Relaxed structures: Sc2HfIn3

In Sc2HfIn3, every Sc atom was replaced by Y or Zr. Each began in the structure of Sc2HfIn3, and the atoms and the lattice relaxed within its symmetry.

Sc2HfIn3 (P4/mmm), relaxed in vdW-DF3-opt1 (Quantum ESPRESSO):
{"group": "P4/mmm", "cell": {"a": 3.153, "c": 12.827}, "sites": [["Hf", "1a", 0, 0, 0], ["In", "1d", 0.5, 0.5, 0.5], ["In", "2h", 0.5, 0.5, 0.1668], ["Sc", "2g", 0, 0, 0.3333]]}

Sc2HfIn3 (P4/mmm), relaxed in LDA (GPAW):
{"group": "P4/mmm", "cell": {"a": 3.103, "c": 12.705}, "sites": [["Hf", "1a", 0, 0, 0], ["In", "1d", 0.5, 0.5, 0.5], ["In", "2h", 0.5, 0.5, 0.1667], ["Sc", "2g", 0, 0, 0.3331]]}

Sc2HfIn3 (P4/mmm), relaxed in r2SCAN+SOC (our DFT code):
{"group": "P4/mmm", "cell": {"a": 3.176, "c": 12.981}, "sites": [["Hf", "1a", 0, 0, 0], ["In", "1d", 0.5, 0.5, 0.5], ["In", "2h", 0.5, 0.5, 0.1661], ["Sc", "2g", 0, 0, 0.3331]]}

Sc2HfIn3 (P4/mmm), relaxed in HSE06 (our DFT code):
{"group": "P4/mmm", "cell": {"a": 3.157, "c": 13.204}, "sites": [["Hf", "1a", 0, 0, 0], ["In", "1d", 0.5, 0.5, 0.5], ["In", "2h", 0.5, 0.5, 0.1667], ["Sc", "2g", 0, 0, 0.3326]]}

Sc2HfIn3 (P4/mmm), relaxed in WC (SIESTA):
{"group": "P4/mmm", "cell": {"a": 3.155, "c": 12.919}, "sites": [["Hf", "1a", 0, 0, 0], ["In", "1d", 0.5, 0.5, 0.5], ["In", "2h", 0.5, 0.5, 0.1664], ["Sc", "2g", 0, 0, 0.3332]]}

Y2HfIn3 (P4/mmm), relaxed in PBEsol (our DFT code):
{"group": "P4/mmm", "cell": {"a": 3.293, "c": 13.04}, "sites": [["Hf", "1a", 0, 0, 0], ["In", "1d", 0.5, 0.5, 0.5], ["In", "2h", 0.5, 0.5, 0.1556], ["Y", "2g", 0, 0, 0.3283]]}

Y2HfIn3 (P4/mmm), relaxed in r2SCAN+SOC (our DFT code):
{"group": "P4/mmm", "cell": {"a": 3.324, "c": 13.208}, "sites": [["Hf", "1a", 0, 0, 0], ["In", "1d", 0.5, 0.5, 0.5], ["In", "2h", 0.5, 0.5, 0.1551], ["Y", "2g", 0, 0, 0.328]]}

Y2HfIn3 (P4/mmm), relaxed in HSE06 (our DFT code):
{"group": "P4/mmm", "cell": {"a": 3.313, "c": 13.334}, "sites": [["Hf", "1a", 0, 0, 0], ["In", "1d", 0.5, 0.5, 0.5], ["In", "2h", 0.5, 0.5, 0.1555], ["Y", "2g", 0, 0, 0.327]]}

Y2HfIn3 (P4/mmm), relaxed in WC (SIESTA):
{"group": "P4/mmm", "cell": {"a": 3.294, "c": 13.077}, "sites": [["Hf", "1a", 0, 0, 0], ["In", "1d", 0.5, 0.5, 0.5], ["In", "2h", 0.5, 0.5, 0.1562], ["Y", "2g", 0, 0, 0.3285]]}

Zr2HfIn3 (P4/mmm), relaxed in PBEsol (our DFT code):
{"group": "P4/mmm", "cell": {"a": 3.102, "c": 13.152}, "sites": [["Hf", "1a", 0, 0, 0], ["In", "1d", 0.5, 0.5, 0.5], ["In", "2h", 0.5, 0.5, 0.1656], ["Zr", "2g", 0, 0, 0.3331]]}

Zr2HfIn3 (P4/mmm), relaxed in vdW-DF3-opt1 (Quantum ESPRESSO):
{"group": "P4/mmm", "cell": {"a": 3.11, "c": 13.152}, "sites": [["Hf", "1a", 0, 0, 0], ["In", "1d", 0.5, 0.5, 0.5], ["In", "2h", 0.5, 0.5, 0.1653], ["Zr", "2g", 0, 0, 0.333]]}

Zr2HfIn3 (P4/mmm), relaxed in LDA (GPAW):
{"group": "P4/mmm", "cell": {"a": 3.07, "c": 12.973}, "sites": [["Hf", "1a", 0, 0, 0], ["In", "1d", 0.5, 0.5, 0.5], ["In", "2h", 0.5, 0.5, 0.1653], ["Zr", "2g", 0, 0, 0.3329]]}

Zr2HfIn3 (P4/mmm), relaxed in r2SCAN+SOC (our DFT code):
{"group": "P4/mmm", "cell": {"a": 3.131, "c": 13.28}, "sites": [["Hf", "1a", 0, 0, 0], ["In", "1d", 0.5, 0.5, 0.5], ["In", "2h", 0.5, 0.5, 0.1651], ["Zr", "2g", 0, 0, 0.3329]]}

Zr2HfIn3 (P4/mmm), relaxed in HSE06 (our DFT code):
{"group": "P4/mmm", "cell": {"a": 3.122, "c": 13.366}, "sites": [["Hf", "1a", 0, 0, 0], ["In", "1d", 0.5, 0.5, 0.5], ["In", "2h", 0.5, 0.5, 0.1659], ["Zr", "2g", 0, 0, 0.3335]]}

Zr2HfIn3 (P4/mmm), relaxed in WC (SIESTA):
{"group": "P4/mmm", "cell": {"a": 3.11, "c": 13.224}, "sites": [["Hf", "1a", 0, 0, 0], ["In", "1d", 0.5, 0.5, 0.5], ["In", "2h", 0.5, 0.5, 0.1653], ["Zr", "2g", 0, 0, 0.3329]]}

Y2HfIn3 (P4/mmm), held on the lattice of Sc2HfIn3, relaxed in r2SCAN (our DFT code):
{"group": "P4/mmm", "cell": {"a": 3.177, "c": 12.996}, "sites": [["Hf", "1a", 0, 0, 0], ["In", "1d", 0.5, 0.5, 0.5], ["In", "2h", 0.5, 0.5, 0.1567], ["Y", "2g", 0, 0, 0.3285]]}

Y2HfIn3 (P4/mmm), held on the lattice of Sc2HfIn3, relaxed in PBEsol (our DFT code):
{"group": "P4/mmm", "cell": {"a": 3.147, "c": 12.858}, "sites": [["Hf", "1a", 0, 0, 0], ["In", "1d", 0.5, 0.5, 0.5], ["In", "2h", 0.5, 0.5, 0.1571], ["Y", "2g", 0, 0, 0.3284]]}

Y2HfIn3 (P4/mmm), held on the lattice of Sc2HfIn3, relaxed in r2SCAN+SOC (our DFT code):
{"group": "P4/mmm", "cell": {"a": 3.176, "c": 12.981}, "sites": [["Hf", "1a", 0, 0, 0], ["In", "1d", 0.5, 0.5, 0.5], ["In", "2h", 0.5, 0.5, 0.1566], ["Y", "2g", 0, 0, 0.3285]]}

Y2HfIn3 (P4/mmm), held on the lattice of Sc2HfIn3, relaxed in HSE06 (our DFT code):
{"group": "P4/mmm", "cell": {"a": 3.156, "c": 13.205}, "sites": [["Hf", "1a", 0, 0, 0], ["In", "1d", 0.5, 0.5, 0.5], ["In", "2h", 0.5, 0.5, 0.1571], ["Y", "2g", 0, 0, 0.3278]]}

Y2HfIn3 (P4/mmm), held on the lattice of Sc2HfIn3, relaxed in WC (SIESTA):
{"group": "P4/mmm", "cell": {"a": 3.155, "c": 12.919}, "sites": [["Hf", "1a", 0, 0, 0], ["In", "1d", 0.5, 0.5, 0.5], ["In", "2h", 0.5, 0.5, 0.1575], ["Y", "2g", 0, 0, 0.3286]]}
